Relaxed structures: Al2O3

In Al2O3, one Al atom in 16 (site 1 of 3) was replaced by Zn, In or Sn. All runs used one cell of 40 atoms, in which the atoms and the lattice relaxed.

Al2O3 (R-3), relaxed in LDA (VASP):
{"group": "R-3", "cell": {"a": 4.783, "c": 13.313}, "sites": [["Al", "3a", 0, 0, 0], ["Al", "3b", 0, 0, 0.5], ["Al", "6c", 0, 0, 0.3062], ["O", "18f", 0.0131, 0.7007, 0.5917]]}

Zn substituting for Al (site 1 of 3) in Al2O3 (R-3), 1 in 16, spin-polarized, relaxed in LDA (VASP):
{"group": "R-3", "cell": {"a": 9.613, "c": 13.377}, "sites": [["Al", "3b", 0, 0, 0.5], ["Al", "6c", 0, 0, 0.3068], ["Al", "9d", 0, 0.5, 0.5], ["Al", "9e", 0, 0.5, 0], ["Al", "18f", 0.0013, 0.5015, 0.3068], ["O", "18f", 0.0064, 0.3505, 0.4079], ["O", "18f", 0.0067, 0.8511, 0.4079], ["O", "18f", 0.0095, 0.8275, 0.7417], ["O", "18f", 0.0167, 0.1867, 0.9232], ["Zn", "3a", 0, 0, 0]]}

In substituting for Al (site 1 of 3) in Al2O3 (R-3), 1 in 16, relaxed in LDA (VASP):
{"group": "R-3", "cell": {"a": 9.695, "c": 13.403}, "sites": [["Al", "3b", 0, 0, 0.5], ["Al", "6c", 0, 0, 0.3068], ["Al", "9d", 0, 0.5, 0.5], ["Al", "9e", 0, 0.5, 0], ["Al", "18f", 0.0071, 0.504, 0.3065], ["In", "3a", 0, 0, 0], ["O", "18f", 0.0053, 0.3509, 0.4069], ["O", "18f", 0.009, 0.8534, 0.4082], ["O", "18f", 0.0098, 0.8292, 0.7411], ["O", "18f", 0.0136, 0.1918, 0.9207]]}

Sn substituting for Al (site 1 of 3) in Al2O3 (R-3), 1 in 16, spin-polarized, relaxed in LDA (VASP):
{"group": "R-3", "cell": {"a": 9.734, "c": 13.449}, "sites": [["Al", "3b", 0, 0, 0.5], ["Al", "6c", 0, 0, 0.3071], ["Al", "9d", 0, 0.5, 0.5], ["Al", "9e", 0, 0.5, 0], ["Al", "18f", 0.0091, 0.5052, 0.3064], ["O", "18f", 0.0048, 0.3514, 0.4062], ["O", "18f", 0.0098, 0.8298, 0.7406], ["O", "18f", 0.0098, 0.8543, 0.4082], ["O", "18f", 0.0118, 0.1949, 0.9191], ["Sn", "3a", 0, 0, 0]]}
